Relaxed structures: Ba3Sr

Films of Ba3Sr with (001) faces were cut to different thicknesses. Each has the bulk's composition, and bare surfaces. Indices refer to the conventional cell of the ordered crystal (Cmcm). On the cubic axes of the simpler crystal in which Sr and Ba aren't told apart, (001) is of the type {110}. The in-plane lattice was held at the bulk's, and all atoms relaxed.

The (001) surface of Ba3Sr (Cmcm), 3.4 Å film, relaxed in r2SCAN:
4
Lattice="8.6508 0.0199 0 -2.904 8.1488 0 0 0 13" pbc="T T F"
Ba -0.013 3.062 6.5
Sr 4.312 3.072 6.5
Ba -1.465 7.137 6.5
Ba 2.86 7.146 6.5

The (001) surface of Ba3Sr (Cmcm), 3.4 Å film, relaxed in PBEsol:
4
Lattice="8.3586 -0.0004 0 -2.8244 7.867 0 0 0 13" pbc="T T F"
Ba -0.02 2.954 6.5
Sr 4.16 2.954 6.5
Ba -1.432 6.888 6.5
Ba 2.747 6.887 6.5

The (001) surface of Ba3Sr (Cmcm), 6.8 Å film, relaxed in r2SCAN:
8
Lattice="8.6508 0.0199 0 -2.904 8.1488 0 0 0 16.4249" pbc="T T F"
Ba -0.03 3.033 6.445
Ba 2.882 7.172 6.445
Ba -1.432 7.114 6.562
Sr 4.291 3.087 6.72
Sr 1.456 5.081 9.705
Ba 7.179 1.055 9.862
Ba 2.865 0.996 9.98
Ba 5.777 5.135 9.98

The (001) surface of Ba3Sr (Cmcm), 6.8 Å film, relaxed in PBEsol:
8
Lattice="8.3586 -0.0004 0 -2.8244 7.867 0 0 0 16.4249" pbc="T T F"
Ba -0.03 2.935 6.498
Ba 2.762 6.903 6.498
Ba -1.412 6.873 6.591
Sr 4.149 2.961 6.717
Sr 1.385 4.906 9.708
Ba 6.946 0.993 9.834
Ba 2.773 0.963 9.927
Ba 5.564 4.932 9.927

The (001) surface of Ba3Sr (Cmcm), 10.3 Å film, relaxed in r2SCAN:
12
Lattice="8.6508 0.0199 0 -2.904 8.1488 0 0 0 19.8498" pbc="T T F"
Ba -1.448 7.124 6.403
Ba -0.011 3.054 6.459
Ba 2.868 7.147 6.459
Sr 4.304 3.078 6.595
Ba 2.842 0.971 9.925
Ba 7.151 1.075 9.925
Sr 1.469 5.073 9.925
Ba 5.793 5.166 9.925
Sr 4.304 3.078 13.255
Ba -0.011 3.054 13.391
Ba -1.448 7.124 13.447
Ba 2.868 7.147 13.391

The (001) surface of Ba3Sr (Cmcm), 10.3 Å film, relaxed in PBEsol:
12
Lattice="8.3586 -0.0004 0 -2.8244 7.867 0 0 0 19.8498" pbc="T T F"
Ba -1.438 6.892 6.505
Ba -0.015 2.96 6.553
Ba 2.743 6.88 6.553
Sr 4.163 2.951 6.672
Ba 2.757 0.927 9.925
Ba 6.925 1.008 9.925
Sr 1.409 4.889 9.925
Ba 5.593 4.958 9.925
Sr 4.163 2.951 13.177
Ba -0.015 2.96 13.297
Ba -1.438 6.892 13.345
Ba 2.743 6.88 13.297

The (001) surface of Ba3Sr (Cmcm), 13.7 Å film, relaxed in r2SCAN:
16
Lattice="8.6508 0.0199 0 -2.904 8.1488 0 0 0 23.2746" pbc="T T F"
Ba -0.021 3.059 6.375
Ba -1.457 7.131 6.386
Ba 2.861 7.155 6.375
Sr 4.296 3.084 6.537
Ba 7.162 1.067 9.821
Sr 1.446 5.088 9.824
Ba 2.857 1.006 9.894
Ba 5.765 5.14 9.894
Ba -0.018 3.029 13.38
Ba 2.89 7.162 13.38
Sr 4.301 3.08 13.45
Ba -1.415 7.101 13.454
Sr 1.451 5.085 16.738
Ba 2.886 1.013 16.899
Ba 7.203 1.038 16.888
Ba 5.768 5.11 16.899

The (001) surface of Ba3Sr (Cmcm), 13.7 Å film, relaxed in PBEsol:
16
Lattice="8.3586 -0.0004 0 -2.8244 7.867 0 0 0 23.2746" pbc="T T F"
Ba -0.026 2.967 6.522
Ba 2.733 6.889 6.522
Ba -1.445 6.897 6.556
Sr 4.151 2.96 6.665
Ba 6.952 0.989 9.878
Sr 1.375 4.913 9.881
Ba 2.782 0.975 9.954
Ba 5.557 4.919 9.954
Ba -0.023 2.947 13.321
Ba 2.752 6.892 13.321
Sr 4.159 2.954 13.393
Ba -1.418 6.878 13.397
Sr 1.383 4.907 16.61
Ba 6.979 0.97 16.718
Ba 2.801 0.978 16.752
Ba 5.56 4.9 16.752
